Relaxed structures from a DFT study of interstitial Zn in GeSe (Pnma)

They can include metastable forms and reference structures, such as a clean host or a free molecule. Learned potentials proposed many of the starting structures, and made any amorphous part.

A periodic cell (Ge24Se24Zn, charge +2), relaxed in r2SCAN+rVV10:
49
Lattice="0 -3.7969 -9.0978 0 -11.3908 0 -10.9665 0 -4.5489" pbc="T T T"
Ge -9.832 -14.343 -13.024
Se -9.257 -12.289 -11.529
Se -9.15 -8.532 -11.497
Se -9.287 -4.769 -11.376
Ge -6.832 -4.691 -10.679
Ge -6.735 -12.29 -10.635
Ge -6.188 -8.451 -10.53
Ge -1.406 -8.631 -9.666
Ge -1.422 -12.248 -9.628
Ge -1.318 -4.86 -9.485
Se -3.906 -12.559 -9.21
Se -7.04 -10.363 -9.003
Se -3.915 -8.606 -9.011
Se -7.019 -6.562 -8.951
Se -3.819 -4.804 -8.982
Se -7.236 -2.789 -9.038
Ge -9.526 -6.619 -8.526
Ge -9.724 -2.854 -8.453
Ge -10.123 -10.409 -8.122
Ge -4.811 -10.684 -7.667
Ge -4.078 -2.889 -7.309
Ge -4.064 -6.726 -7.236
Se -1.501 -6.642 -6.82
Se -9.301 -4.725 -6.814
Se -1.544 -2.856 -6.764
Se -9.356 -12.38 -6.74
Se -9.357 -8.4 -6.735
Se -1.549 -10.449 -6.564
Ge -6.844 -8.402 -6.36
Ge -6.846 -12.366 -6.283
Ge -6.754 -4.674 -6.27
Ge -0.273 -8.481 -5.507
Ge -0.343 -12.348 -5.448
Ge -1.224 -4.744 -5.089
Se -7.335 -10.381 -4.723
Se -7.132 -6.574 -4.598
Se -7.097 -2.811 -4.561
Se -4.158 -8.599 -4.471
Se -3.728 -4.743 -4.515
Se -4.139 -12.324 -4.397
Zn -2.582 -10.45 -4.324
Ge -9.63 -6.572 -4.162
Ge -9.589 -2.832 -4.056
Ge -5.364 -10.436 -3.115
Ge -4.209 -6.643 -2.855
Ge -4.118 -2.87 -2.783
Se -1.743 -6.681 -2.296
Se -1.377 -10.46 -2.201
Se -1.618 -2.86 -2.171

A periodic cell (Ge24Se24Zn), relaxed in r2SCAN+rVV10:
49
Lattice="0 -3.7969 -9.0978 0 -11.3908 0 -10.9665 0 -4.5489" pbc="T T T"
Ge -9.701 -14.236 -13.094
Se -9.318 -8.572 -11.641
Se -9.415 -12.314 -11.443
Se -9.32 -4.682 -11.389
Ge -6.814 -8.498 -10.854
Ge -6.946 -12.31 -10.814
Ge -6.87 -4.642 -10.802
Ge -1.452 -12.457 -9.649
Ge -1.402 -8.686 -9.568
Se -3.961 -12.54 -9.197
Se -7.185 -10.377 -9.172
Se -7.169 -6.623 -9.197
Se -7.217 -2.781 -9.056
Se -3.885 -8.686 -9.033
Se -3.835 -4.948 -9.036
Ge -9.631 -10.4 -8.524
Ge -9.552 -6.361 -8.459
Ge -9.662 -2.844 -8.368
Ge -4.31 -10.698 -7.46
Ge -4.264 -3.024 -7.446
Ge -4.13 -6.848 -7.304
Se -9.319 -8.435 -6.897
Se -9.299 -12.234 -6.825
Se -1.859 -10.715 -6.831
Se -1.52 -6.588 -6.819
Se -1.772 -2.982 -6.814
Se -9.243 -4.466 -6.458
Ge -6.835 -8.471 -6.274
Ge -6.795 -12.261 -6.176
Ge -6.764 -4.615 -6.096
Ge -0.024 -7.915 -5.368
Ge -1.388 -12.533 -5.163
Ge -1.346 -4.755 -5.092
Zn -1.778 -9.407 -4.765
Se -7.206 -10.353 -4.57
Se -3.862 -12.534 -4.499
Se -4.031 -8.652 -4.467
Se -7.187 -6.622 -4.526
Se -3.822 -4.886 -4.515
Se -7.054 -2.707 -4.381
Ge -9.706 -6.744 -4.185
Ge -9.573 -2.751 -4.163
Ge -4.349 -10.619 -2.857
Ge -4.185 -6.76 -2.789
Ge -4.15 -3.027 -2.802
Se -1.791 -10.52 -2.303
Se -1.702 -6.753 -2.206
Se -1.665 -2.983 -2.166
Ge -1.336 -1.052 -0.569

A periodic cell (Ge24Se24Zn, charge +1, atomic moments summing to 0.6 μB), relaxed in r2SCAN+rVV10:
49
Lattice="0 -3.7969 -9.0978 0 -11.3908 0 -10.9665 0 -4.5489" pbc="T T T"
Ge -9.685 -14.244 -13.112
Se -9.285 -8.541 -11.53
Se -9.385 -12.331 -11.443
Se -9.332 -4.748 -11.427
Ge -6.898 -12.307 -10.849
Ge -6.719 -8.513 -10.784
Ge -6.859 -4.671 -10.841
Ge -1.453 -12.401 -9.651
Ge -1.372 -8.633 -9.612
Se -3.927 -12.476 -9.124
Se -7.164 -10.408 -9.148
Se -7.1 -6.606 -9.134
Se -7.237 -2.812 -9.149
Se -3.839 -8.658 -9.007
Se -3.819 -4.911 -9.035
Ge -9.611 -10.448 -8.542
Ge -9.701 -2.833 -8.529
Ge -9.434 -6.57 -8.358
Ge -4.246 -10.625 -7.39
Ge -4.264 -2.996 -7.426
Ge -4.143 -6.795 -7.306
Se -9.314 -12.311 -6.87
Se -1.78 -10.654 -6.776
Se -9.278 -8.535 -6.815
Se -1.526 -6.546 -6.825
Se -1.783 -2.933 -6.803
Se -9.296 -4.638 -6.744
Ge -6.792 -12.309 -6.243
Ge -6.754 -8.514 -6.192
Ge -6.78 -4.698 -6.191
Ge -0.112 -7.862 -5.341
Ge -1.442 -12.511 -5.115
Ge -1.366 -4.706 -5.078
Se -7.191 -10.432 -4.563
Zn -1.783 -9.469 -4.645
Se -3.925 -12.481 -4.503
Se -4.031 -8.594 -4.458
Se -7.228 -6.613 -4.538
Se -3.827 -4.84 -4.497
Se -7.139 -2.793 -4.532
Ge -9.729 -6.724 -4.095
Ge -9.627 -2.779 -4.098
Ge -4.443 -10.555 -2.871
Ge -4.203 -6.706 -2.772
Ge -4.188 -2.972 -2.804
Se -1.85 -10.476 -2.289
Se -1.718 -6.712 -2.224
Se -1.687 -2.946 -2.208
Ge -1.335 -1.035 -0.595

A periodic cell (Ge24Se24Zn, charge +1, atomic moments summing to 0.6 μB), relaxed in r2SCAN+rVV10:
49
Lattice="0 -3.7969 -9.0978 0 -11.3908 0 -10.9665 0 -4.5489" pbc="T T T"
Se -9.376 -12.169 -11.568
Se -9.272 -8.373 -11.555
Se -9.321 -4.599 -11.554
Ge -4.973 -12.014 -11.115
Ge -6.825 -8.382 -10.844
Ge -6.882 -4.55 -10.849
Ge -7.302 -12.179 -10.397
Ge -1.335 -8.524 -9.613
Ge -1.417 -4.736 -9.618
Se -7.223 -6.477 -9.209
Se -3.817 -8.565 -9.1
Se -3.89 -4.772 -9.13
Se -3.765 -12.314 -8.983
Se -7.409 -10.194 -9.03
Se -7.429 -2.764 -9.021
Ge -9.725 -6.49 -8.548
Ge -9.909 -10.272 -8.429
Ge -9.971 -2.746 -8.354
Ge -4.138 -6.686 -7.421
Ge -4.179 -2.963 -7.378
Ge -4.066 -10.318 -7.28
Se -1.521 -10.523 -6.985
Se -9.33 -8.362 -6.856
Se -1.606 -6.596 -6.935
Se -1.64 -2.875 -6.932
Se -9.39 -12.183 -6.781
Se -9.303 -4.66 -6.798
Ge -6.821 -12.158 -6.344
Ge -6.793 -8.348 -6.327
Ge -6.752 -4.569 -6.299
Ge -1.074 -8.578 -5.372
Ge -1.287 -12.381 -5.243
Ge -1.311 -4.723 -5.23
Se -3.531 -8.659 -4.862
Se -3.752 -12.446 -4.723
Se -7.071 -10.261 -4.651
Se -7.015 -6.49 -4.601
Se -3.801 -4.703 -4.65
Se -7.074 -2.663 -4.634
Ge -9.554 -10.345 -4.165
Ge -9.502 -6.415 -4.194
Ge -9.574 -2.687 -4.17
Zn -3.655 -6.668 -3.307
Ge -4.048 -10.402 -3.099
Ge -4.13 -2.853 -2.971
Se -1.688 -10.439 -2.263
Se -1.498 -6.622 -2.204
Se -1.675 -2.86 -2.222
Ge -1.235 -8.537 -0.605

A periodic cell (Ge24Se24Zn), relaxed in r2SCAN+rVV10:
49
Lattice="0 -3.7969 -9.0978 0 -11.3908 0 -10.9665 0 -4.5489" pbc="T T T"
Se -9.317 -12.296 -11.484
Se -9.358 -8.497 -11.534
Se -9.373 -4.706 -11.487
Ge -6.817 -12.291 -10.898
Ge -6.943 -4.695 -10.853
Ge -7.046 -8.468 -10.718
Se -7.193 -10.396 -9.183
Se -7.161 -2.792 -9.179
Se -3.789 -8.603 -9.07
Se -7.314 -6.565 -9.137
Se -3.766 -12.454 -9.021
Se -3.46 -4.931 -8.851
Ge -9.707 -10.4 -8.598
Ge -9.642 -2.826 -8.612
Ge -9.787 -6.609 -8.489
Ge -4.043 -2.929 -7.347
Ge -4.018 -10.656 -7.195
Ge -4.027 -6.863 -7.151
Se -9.28 -12.305 -6.952
Se -1.496 -10.442 -6.891
Se -9.303 -8.528 -6.88
Se -9.322 -4.679 -6.875
Se -1.544 -6.682 -6.698
Se -1.585 -2.956 -6.732
Ge -6.776 -12.26 -6.255
Ge -6.797 -8.474 -6.277
Ge -6.806 -4.68 -6.28
Ge -1.323 -12.346 -5.174
Ge -1.343 -8.614 -5.089
Se -3.815 -12.327 -4.89
Ge -1.455 -4.787 -4.936
Se -3.861 -8.658 -4.84
Se -7.172 -10.387 -4.597
Se -7.174 -6.584 -4.603
Se -7.149 -2.772 -4.6
Se -3.97 -4.87 -4.472
Ge -9.66 -10.389 -4.075
Ge -9.671 -6.655 -4.109
Ge -9.64 -2.776 -4.115
Ge -4.21 -6.955 -3.057
Ge -4.105 -10.723 -2.926
Se -1.621 -10.465 -2.298
Se -1.736 -6.72 -2.288
Zn -4.763 -4.015 -2.281
Se -1.644 -2.739 -2.306
Ge -4.042 -1.756 -2.125
Ge -1.376 -4.712 -0.667
Ge -0.959 -0.921 -0.671
Ge -1.329 -8.563 -0.602

A periodic cell (Ge48Se48Zn, charge +2), relaxed in r2SCAN+rVV10:
97
Lattice="-10.9665 0 9.0978 10.9665 0 9.0978 0 11.3908 9.0978" pbc="T T T"
Se -1.649 0.938 2.302
Ge -1.399 2.827 4.019
Se 3.767 0.941 4.578
Ge 1.27 0.935 5.058
Ge 1.33 4.83 5.072
Ge -4.648 0.942 6.012
Se 1.688 2.856 6.726
Se -1.53 4.792 6.792
Se 1.639 6.641 6.832
Se -1.567 0.941 7.004
Ge 4.301 2.801 7.553
Ge -0.451 2.93 8.195
Ge -1.354 6.659 8.542
Se -7.313 0.941 8.994
Se 7.067 2.842 9.125
Se 3.905 4.743 9.137
Se -3.852 6.612 9.117
Se 3.837 0.937 9.195
Se -4.117 2.837 9.159
Zn -2.569 0.944 9.273
Ge 1.423 4.733 9.731
Ge 1.295 8.513 9.664
Ge -9.865 0.937 9.8
Ge 1.245 0.942 9.896
Ge -5.255 0.941 10.542
Ge 6.805 0.94 10.817
Ge 6.824 4.767 10.821
Ge -4.14 8.502 10.818
Ge -4.137 4.721 10.872
Se -1.618 4.726 11.337
Se -1.332 0.943 11.357
Se -9.433 2.863 11.409
Se 1.637 6.643 11.381
Se -1.638 8.546 11.41
Se 1.538 10.41 11.412
Se 1.693 2.88 11.477
Ge 4.231 2.898 11.944
Ge -6.948 2.837 11.978
Ge -6.794 6.617 11.963
Ge 4.175 6.656 11.967
Ge 4.026 10.433 11.986
Ge -1.331 2.873 13.044
Ge -1.352 6.62 13.076
Ge -1.397 10.447 13.116
Se 3.946 0.936 13.633
Se -3.845 2.811 13.583
Se 7.06 2.881 13.64
Se -3.905 10.393 13.643
Se -7.118 4.727 13.663
Se 3.874 4.759 13.665
Se -3.851 6.647 13.709
Se 7.109 6.63 13.705
Se -7.092 8.503 13.671
Se 3.85 8.543 13.671
Ge 1.348 4.74 14.217
Ge 1.327 8.441 14.17
Ge 1.376 0.939 14.251
Ge -4.096 0.945 15.296
Ge -4.119 4.697 15.325
Ge 6.843 8.579 15.321
Ge 6.891 4.709 15.438
Ge -4.069 8.568 15.443
Se 1.694 10.412 15.827
Se -1.618 0.946 15.919
Se 1.607 2.842 15.92
Se -1.626 4.713 15.944
Se 1.638 6.635 15.932
Se -1.528 8.483 15.9
Se 9.338 8.561 15.937
Ge 4.103 2.915 16.475
Ge -6.819 6.624 16.496
Ge 4.145 6.639 16.497
Ge -6.863 10.354 16.478
Ge 4.32 10.464 16.659
Ge -0.443 10.348 17.298
Ge -1.393 2.831 17.636
Ge 9.573 10.445 17.627
Ge -1.361 6.617 17.652
Se 3.808 4.746 18.205
Se -3.86 6.663 18.218
Se -7.157 8.516 18.202
Se 3.902 8.522 18.236
Se 7.067 10.43 18.219
Se -4.116 10.44 18.256
Ge 1.291 4.756 18.755
Ge 1.421 8.54 18.83
Ge -4.147 8.556 19.968
Se -1.629 8.553 20.434
Se -1.64 4.728 20.511
Se 1.635 6.625 20.473
Se 1.698 10.397 20.57
Ge 4.228 10.364 21.046
Ge -1.335 10.405 22.142
Ge -1.356 6.661 22.172
Se -3.852 10.468 22.677
Ge 1.345 8.531 23.31
Se 1.608 10.427 25.018

A periodic cell (Ge48Se48Zn), relaxed in r2SCAN+rVV10:
97
Lattice="-10.9665 0 9.0978 10.9665 0 9.0978 0 11.3908 9.0978" pbc="T T T"
Se -1.557 0.912 2.358
Ge -1.285 2.801 4.049
Se 3.87 0.916 4.518
Ge 1.367 0.942 5.077
Ge 1.358 4.711 5.112
Ge -4.071 0.845 6.322
Se 1.65 2.805 6.798
Se -1.575 4.729 6.825
Se 1.636 6.619 6.805
Se -1.587 0.887 6.914
Ge 4.171 2.801 7.341
Ge -1.366 6.697 8.48
Ge -1.349 2.841 8.579
Se 3.896 4.702 9.045
Se -7.089 0.936 9.059
Se 3.89 0.894 9.066
Se -3.839 2.842 9.108
Se -3.843 6.677 9.071
Se 7.13 2.771 9.156
Ge -9.591 0.937 9.644
Ge 1.382 0.913 9.643
Ge 1.396 4.705 9.604
Ge 1.377 8.514 9.631
Ge -4.07 4.705 10.829
Ge -4.065 0.932 10.879
Ge 6.905 0.959 10.945
Ge 6.849 4.676 10.851
Ge -4.047 8.464 10.924
Se -1.546 0.969 11.298
Se 1.668 2.818 11.322
Se -1.553 4.791 11.302
Se 1.66 6.602 11.313
Se 1.646 10.418 11.33
Se -9.303 2.824 11.358
Se -1.555 8.488 11.455
Ge -6.786 2.829 11.948
Ge 4.163 2.811 11.926
Ge 4.159 6.59 11.894
Ge 4.153 10.422 11.893
Ge -6.817 6.611 11.952
Ge -1.352 2.884 13.009
Ge -1.301 6.585 13.115
Ge 9.537 6.603 13.196
Ge -1.315 10.397 13.152
Se -3.827 2.924 13.48
Se 3.867 0.918 13.627
Se 3.86 4.707 13.622
Se 7.028 6.411 13.633
Se -7.096 8.512 13.642
Se 3.868 8.511 13.583
Se 7.167 2.691 13.694
Se -7.093 4.715 13.655
Se -3.812 6.624 13.682
Se -3.818 10.366 13.704
Ge 1.376 8.524 14.126
Ge 1.352 0.919 14.186
Ge 1.36 4.676 14.154
Ge -4.098 0.793 15.333
Ge -4.113 4.665 15.279
Ge 6.907 4.55 15.364
Ge -4.087 8.474 15.406
Zn 6.038 7.436 15.624
Ge 6.938 9.647 15.821
Se -1.604 0.924 15.942
Se 1.637 2.818 15.886
Se -1.622 4.688 15.947
Se 1.593 6.618 15.856
Se 9.344 8.674 15.928
Se 1.614 10.402 15.852
Se -1.602 8.48 16.004
Ge 4.14 2.808 16.432
Ge -6.814 6.614 16.456
Ge -6.807 10.416 16.471
Ge 4.067 10.391 16.491
Ge 3.932 6.63 16.609
Ge -1.356 2.814 17.641
Ge 9.841 10.467 17.644
Ge -1.391 6.559 17.686
Ge -1.37 10.38 17.724
Se 3.851 4.723 18.159
Se -3.868 6.57 18.247
Se -7.094 8.514 18.16
Se 3.77 8.517 18.224
Se -3.862 10.387 18.278
Se 7.285 10.393 18.458
Ge 1.314 4.721 18.794
Ge 1.258 8.505 18.835
Ge -4.097 8.481 19.973
Se 1.629 6.6 20.5
Se -1.602 8.461 20.518
Se 1.63 10.423 20.479
Se -1.602 4.699 20.559
Ge 4.138 10.404 21.04
Ge -1.408 10.453 22.139
Se -3.907 10.522 22.432
Ge 1.36 8.513 23.297
Se 1.65 10.418 24.987

A periodic cell (Ge48Se48Zn, charge +1, atomic moments summing to 0.6 μB), relaxed in r2SCAN+rVV10:
97
Lattice="-10.9665 0 9.0978 10.9665 0 9.0978 0 11.3908 9.0978" pbc="T T T"
Se -1.543 0.851 2.131
Ge -1.274 2.775 3.817
Se 3.859 0.945 4.539
Ge 1.35 0.94 5.078
Ge 1.332 4.77 5.104
Ge -4.06 1.007 6.023
Se -1.64 0.984 6.769
Se 1.633 2.841 6.778
Se -1.475 4.737 6.792
Se 1.64 6.676 6.797
Ge -4.904 3.18 7.144
Ge 4.145 2.848 7.341
Ge -1.17 2.856 8.427
Ge -1.336 6.62 8.509
Se 3.871 0.945 9.04
Se 3.871 4.756 9.03
Se 7.084 2.838 9.09
Se -3.848 6.592 9.071
Se -7.211 0.907 9.196
Se -3.739 2.873 9.289
Ge 1.379 0.951 9.611
Ge 1.382 4.759 9.606
Ge 1.36 8.543 9.63
Ge -9.775 0.92 9.777
Ge 6.88 0.899 10.774
Ge 6.839 4.752 10.771
Ge -4.106 8.518 10.772
Ge -4.162 0.834 10.886
Ge -4.125 4.868 10.908
Se 1.623 2.855 11.306
Se 1.656 6.64 11.315
Se -1.586 8.464 11.313
Se -1.657 0.951 11.395
Se -9.395 2.854 11.433
Se -1.626 4.737 11.41
Se 1.614 10.393 11.394
Ge -6.859 2.86 11.95
Ge 4.117 2.865 11.869
Ge 4.167 6.645 11.918
Ge -6.863 6.671 11.954
Ge 4.127 10.425 11.96
Ge -1.339 10.37 12.99
Ge -1.386 2.836 13.115
Ge -1.327 6.636 13.085
Se 7.192 2.731 13.283
Se -3.856 10.323 13.452
Se 3.896 0.976 13.601
Se 3.894 4.735 13.613
Se -7.114 4.761 13.637
Se -3.844 6.633 13.65
Se 7.068 6.72 13.555
Se 3.846 8.521 13.639
Se -7.106 8.584 13.638
Se -3.875 2.838 13.669
Ge 1.404 0.911 14.121
Ge 1.401 4.809 14.115
Ge 1.329 8.549 14.186
Zn 7.27 4.725 14.844
Ge 6.848 8.515 15.35
Ge -4.136 8.565 15.28
Ge -4.125 0.938 15.375
Ge -4.119 4.748 15.364
Se 1.579 2.865 15.835
Se -1.62 0.941 15.933
Se -1.621 4.738 15.94
Se 1.617 6.639 15.872
Se 9.353 8.5 15.887
Se -1.64 8.575 15.906
Se 1.602 10.437 15.891
Ge -6.823 6.662 16.423
Ge 4.112 10.432 16.437
Ge -6.846 10.466 16.441
Ge 4.108 6.63 16.478
Ge 3.739 2.877 16.905
Ge -1.397 2.835 17.648
Ge -1.37 6.67 17.611
Ge 9.601 10.395 17.602
Ge -1.387 10.473 17.598
Se -7.098 8.572 18.13
Se 7.112 10.387 18.145
Se -3.869 6.656 18.161
Se 3.852 8.533 18.155
Se -3.89 10.478 18.165
Se 3.686 4.824 18.341
Ge 1.352 8.566 18.75
Ge 1.135 4.806 18.905
Ge -4.151 8.549 19.856
Se -1.607 4.772 20.407
Se -1.636 8.591 20.42
Se 1.648 10.471 20.433
Se 1.576 6.716 20.524
Ge 4.169 10.454 21.003
Ge -1.387 6.697 22.116
Ge -1.364 10.437 22.17
Se -3.862 10.44 22.766
Ge 1.345 8.556 23.282
Se 1.627 10.468 24.969

A periodic cell (Ge24Se24Zn, charge +2), relaxed in r2SCAN+rVV10:
49
Lattice="0 -3.7969 -9.0978 0 -11.3908 0 -10.9665 0 -4.5489" pbc="T T T"
Ge -9.283 -14.204 -12.91
Se -9.324 -8.527 -11.561
Se -9.186 -12.276 -11.444
Se -9.286 -4.734 -11.45
Ge -6.826 -8.388 -10.956
Ge -6.664 -12.34 -10.812
Ge -6.792 -4.687 -10.736
Ge -1.339 -8.534 -9.612
Ge -1.505 -4.832 -9.49
Ge -1.5 -12.274 -9.446
Se -6.99 -10.365 -9.29
Se -7.294 -6.608 -9.172
Se -7.218 -2.795 -9.106
Se -3.934 -12.383 -8.974
Se -3.804 -8.565 -9.033
Se -3.945 -4.802 -8.965
Ge -9.418 -10.405 -8.856
Ge -9.733 -2.867 -8.596
Ge -9.794 -6.594 -8.543
Ge -4.17 -10.444 -7.347
Ge -4.125 -6.736 -7.309
Ge -4.166 -2.906 -7.253
Se -9.169 -12.235 -7.043
Se -9.077 -8.568 -7.036
Se -9.362 -4.715 -6.87
Se -1.68 -10.468 -6.788
Se -1.647 -2.866 -6.765
Se -1.63 -6.683 -6.725
Ge -6.673 -12.316 -6.291
Ge -6.842 -4.659 -6.347
Ge -6.494 -8.398 -6.232
Zn -10.412 -10.343 -5.944
Ge -1.361 -12.336 -5.079
Ge -1.312 -8.597 -5.088
Ge -1.291 -4.754 -5.081
Se -7.185 -2.786 -4.653
Se -6.933 -10.401 -4.572
Se -7.086 -6.551 -4.608
Se -3.83 -12.415 -4.549
Se -3.812 -8.577 -4.515
Se -3.743 -4.805 -4.49
Ge -9.56 -6.646 -4.148
Ge -9.68 -2.829 -4.121
Ge -4.465 -10.517 -2.993
Ge -4.134 -6.697 -2.82
Ge -4.151 -2.915 -2.828
Se -1.692 -2.84 -2.185
Se -1.683 -6.685 -2.149
Se -1.781 -10.464 -2.019

A periodic cell (Ge48Se48Zn, charge +2), relaxed in r2SCAN+rVV10:
97
Lattice="-10.9665 0 9.0978 10.9665 0 9.0978 0 11.3908 9.0978" pbc="T T T"
Se -1.573 0.943 2.295
Ge -1.317 2.847 3.998
Se 3.848 0.95 4.558
Ge 1.343 0.954 5.103
Ge 1.354 4.775 5.083
Ge -4.059 0.943 6.291
Se 1.649 2.871 6.791
Se 1.651 6.688 6.766
Se -1.573 0.947 6.857
Se -1.603 4.729 6.878
Ge 4.168 2.912 7.282
Ge -1.357 2.823 8.578
Ge -1.342 6.631 8.567
Se 4.019 0.955 8.941
Se 3.848 4.768 9.039
Se -7.023 0.951 9.089
Se -3.88 2.879 9.083
Se 7.144 2.853 9.121
Se -3.837 6.63 9.151
Ge 1.567 0.959 9.34
Ge 1.341 4.833 9.565
Ge -9.59 0.949 9.712
Ge 1.353 8.559 9.67
Ge -4.57 0.946 10.579
Ge 6.903 0.946 10.821
Ge 6.876 4.742 10.833
Ge -4.087 8.536 10.837
Ge -4.117 4.742 10.852
Se 1.801 2.819 11.169
Se 1.643 6.638 11.336
Se -9.326 2.854 11.38
Se -1.623 4.72 11.436
Se -1.596 8.536 11.406
Se 1.643 10.441 11.383
Se -1.756 0.944 11.546
Ge -6.81 6.648 11.884
Ge 4.159 6.648 11.898
Ge -6.838 2.85 11.957
Ge 4.308 2.869 11.954
Ge 4.134 10.439 11.963
Zn 0.527 0.999 12.304
Ge -1.346 6.644 13.115
Ge -1.315 10.435 13.106
Ge -1.509 2.916 13.231
Se 3.888 4.749 13.609
Se -7.107 4.772 13.608
Se 3.867 8.523 13.623
Se -7.079 8.552 13.588
Se 4.017 0.954 13.668
Se 7.145 2.836 13.681
Se -3.95 2.862 13.748
Se 7.128 6.632 13.683
Se -3.84 6.65 13.686
Se -3.818 10.445 13.676
Ge 1.384 4.739 14.16
Ge 1.355 8.52 14.186
Ge 1.669 0.958 14.421
Ge 6.87 4.733 15.378
Ge -4.124 4.784 15.43
Ge -4.102 8.55 15.376
Ge 6.839 8.492 15.426
Ge -4.098 0.938 15.455
Se -1.586 0.942 15.936
Se 1.702 2.856 15.935
Se 1.656 6.612 15.877
Se 1.649 10.427 15.89
Se -1.606 4.755 15.962
Se 9.359 8.525 15.961
Se -1.605 8.551 15.973
Ge 4.167 10.392 16.384
Ge 4.254 2.901 16.514
Ge 4.169 6.628 16.477
Ge -6.805 6.67 16.461
Ge -6.717 10.398 16.508
Ge -1.335 2.844 17.649
Ge -1.343 6.653 17.666
Ge 9.63 10.431 17.651
Ge -1.359 10.456 17.674
Se 3.851 8.535 18.148
Se 3.874 4.751 18.206
Se -3.84 6.643 18.239
Se -7.098 8.542 18.193
Se -3.883 10.403 18.181
Se 7.143 10.431 18.225
Ge 1.341 8.476 18.663
Ge 1.357 4.737 18.76
Ge -4.119 8.531 19.942
Se 1.768 10.492 20.282
Se 1.639 6.657 20.43
Se -1.598 4.743 20.496
Se -1.627 8.559 20.528
Ge 4.268 10.442 21.024
Ge -1.344 6.635 22.205
Ge -1.498 10.366 22.322
Se -3.945 10.413 22.84
Ge 1.388 8.558 23.238
Se 1.697 10.439 25.017

A periodic cell (Ge24Se24Zn, charge +2), relaxed in r2SCAN+rVV10:
49
Lattice="0 -3.7969 -9.0978 0 -11.3908 0 -10.9665 0 -4.5489" pbc="T T T"
Se -9.445 -8.501 -11.573
Se -9.333 -12.304 -11.536
Se -9.353 -4.689 -11.502
Ge -6.829 -12.285 -11.009
Ge -6.894 -4.65 -10.964
Ge -7.17 -8.481 -10.746
Se -7.149 -10.391 -9.261
Se -7.108 -2.777 -9.283
Se -3.802 -8.571 -9.179
Se -7.248 -6.562 -9.229
Se -3.674 -4.8 -9.19
Se -3.718 -12.347 -9.147
Ge -9.679 -10.42 -8.57
Ge -9.744 -6.604 -8.576
Ge -9.572 -2.765 -8.646
Ge -4.102 -10.475 -7.485
Ge -4.19 -6.697 -7.511
Ge -4.205 -2.841 -7.544
Se -9.072 -12.294 -6.952
Se -9.267 -4.677 -6.966
Se -9.275 -8.508 -6.934
Se -1.649 -10.421 -6.835
Se -1.748 -6.592 -6.756
Se -1.779 -2.864 -6.771
Ge -6.805 -4.787 -6.418
Ge -6.548 -12.173 -6.283
Ge -6.779 -8.455 -6.324
Ge -1.38 -12.298 -5.154
Ge -1.33 -8.517 -5.135
Ge -1.534 -4.678 -5.03
Se -7.233 -6.59 -4.668
Se -7.117 -2.826 -4.705
Se -7.111 -10.349 -4.629
Se -3.778 -8.579 -4.56
Se -4.099 -5.021 -4.593
Se -3.836 -12.25 -4.516
Ge -9.723 -6.682 -4.162
Ge -9.623 -10.399 -4.13
Ge -9.678 -2.75 -4.084
Ge -5.388 -3.612 -3.066
Ge -4.077 -10.379 -2.845
Ge -4.118 -6.838 -2.797
Zn -3.653 -2.065 -2.41
Se -1.548 -10.436 -2.288
Se -1.608 -6.63 -2.285
Se -1.416 -2.847 -2.215
Ge -1.218 -8.519 -0.619
Ge -1.299 -4.754 -0.553
Ge -1.121 -0.898 -0.573

A periodic cell (Ge48Se48Zn, charge +2), relaxed in r2SCAN+rVV10:
97
Lattice="-10.9665 0 9.0978 10.9665 0 9.0978 0 11.3908 9.0978" pbc="T T T"
Se -1.615 0.935 2.255
Ge -1.34 2.818 4.002
Se 3.871 0.995 4.546
Ge 1.337 0.994 5.067
Ge 1.357 4.771 5.12
Ge -4.103 0.852 6.286
Se 1.63 2.856 6.795
Se -1.615 4.694 6.824
Se 1.663 6.649 6.832
Se -1.612 0.896 6.876
Ge 4.136 2.858 7.361
Ge -1.329 2.813 8.545
Ge -1.329 6.596 8.555
Se 3.863 0.94 9.054
Se -7.079 0.977 9.075
Se -3.835 2.823 9.129
Se 7.141 2.877 9.122
Se 3.859 4.737 9.08
Se -3.841 6.627 9.057
Ge 1.338 0.929 9.643
Ge 1.344 4.729 9.619
Ge 1.401 8.579 9.647
Ge -9.577 0.96 9.682
Ge -4.092 0.958 10.85
Ge 6.844 0.988 10.774
Ge -4.107 4.745 10.794
Ge 6.803 4.744 10.843
Ge -4.098 8.507 10.759
Se 1.631 2.825 11.327
Se 1.608 6.643 11.323
Se -1.598 0.966 11.413
Se -9.307 2.882 11.354
Se -1.604 4.765 11.369
Se -1.608 8.54 11.35
Se 1.734 10.45 11.385
Ge 4.088 6.504 11.79
Ge 4.124 2.796 11.911
Ge -6.838 6.664 11.945
Ge -6.8 2.906 11.962
Ge -1.317 2.887 13.082
Ge -1.346 6.655 13.064
Ge -1.353 10.434 13.054
Ge 9.521 6.684 13.24
Se 3.81 8.492 13.516
Se 3.85 0.927 13.629
Se -3.82 2.966 13.648
Se 3.807 4.703 13.588
Se 6.893 6.359 13.641
Se -3.84 6.672 13.645
Se -7.099 8.543 13.649
Se 7.127 2.717 13.671
Se -7.103 4.78 13.657
Se -3.834 10.401 13.653
Ge 1.314 4.67 14.14
Ge 1.336 0.927 14.201
Ge 1.226 8.579 14.244
Ge 5.58 7.779 15.128
Ge -4.092 1.151 15.383
Ge 6.855 4.518 15.428
Ge -4.108 4.817 15.368
Ge -4.1 8.534 15.366
Zn 7.243 9.374 15.842
Se 1.64 2.839 15.888
Se 1.557 6.626 15.869
Se 1.581 10.469 15.886
Se -1.571 1.024 15.967
Se -1.613 4.799 15.987
Se -1.602 8.531 15.988
Se 9.494 8.525 15.978
Ge 4.147 2.804 16.397
Ge 4.054 10.495 16.43
Ge -6.802 6.648 16.491
Ge -6.805 10.444 16.489
Ge 3.865 6.659 16.625
Ge 9.83 10.477 17.623
Ge -1.315 2.901 17.677
Ge -1.382 6.655 17.722
Ge -1.346 10.424 17.697
Se 3.896 4.75 18.12
Se 7.23 10.408 18.146
Se -7.08 8.55 18.196
Se 3.816 8.56 18.172
Se -3.872 6.67 18.284
Se -3.842 10.433 18.273
Ge 1.319 4.765 18.777
Ge 1.276 8.546 18.806
Ge -4.124 8.56 19.987
Se 1.613 6.646 20.477
Se 1.622 10.439 20.463
Se -1.66 4.782 20.596
Se -1.652 8.557 20.631
Ge 4.128 10.422 21.039
Ge -6.711 10.57 21.006
Ge -1.375 10.515 22.277
Se -3.869 10.618 22.845
Ge 1.36 8.54 23.326
Se 1.654 10.446 25.011
